ScNbSn4 (I422)

The starting structure is that of TiSb2 (I4/mcm), with Sb replaced by Sn and Ti replaced by equal parts of Sc and Nb in one ordered arrangement.

Method
We optimised the atoms and lattice with plane-wave PBEsol in VASP, keeping the symmetry. We then ran r2SCAN+rVV10 (VASP) on the result. For comparison we relaxed it with the machine-learned potential MACE-MPA-0.

Computing times, on virtual CPUs of a shared server
Method | k-points | One run
PBEsol (VASP) | 8×8×8 | 3.7 min on 2 CPUs
r2SCAN+rVV10 (VASP) | 8×8×8 | 5 min on 4 CPUs
MACE-MPA-0 | n/a | under 1 s on 1 CPU
One run is the wall time to compute the 6-atom cell from scratch, at fixed geometry with those k-points, plus any analysis of its bands, orbitals and charges, which differs between methods.

A machine-learned potential finds that this structure, once disturbed, distorts and gains at least 9 meV per atom. The density of states is a broadened average over interpolated bands, and can be 20% or more from the value at the Fermi level itself. The k-mesh alone can make changes of about 3% in the density of states, so its trend here is hardly resolved.

Structure
The crystal is tetragonal (I422). Its primitive cell in POSCAR format:
ScNbSn4
1.0
2.7953 -4.9591 0
2.7953 4.9591 0
-2.7953 0 4.9591
Sc Nb Sn
1 1 4
Direct
0 0 0
0.5 0.5 0
0.4137 0.5863 0.5
0.5863 0.0863 0.1725
0.0863 0.9137 0.5
0.9137 0.4137 0.8275

Properties
Method | Formation energy (eV/atom) | Volume per atom (Å³) | Bulk modulus (GPa) | Density of states at E_F (states/eV per atom)
PBEsol | −0.221 | 22.91 | n/a | 0.74
MACE-MPA-0 | −0.201 | 23.72 | 61 | n/a
r2SCAN+rVV10 | n/a | n/a | n/a | 0.65

It has no band gap in PBEsol, and the states at the Fermi level are mainly Sn p, Nb d and Sc d.

Stability
At 0 K, MACE-MPA-0 finds no imaginary vibration in a supercell of 48 atoms.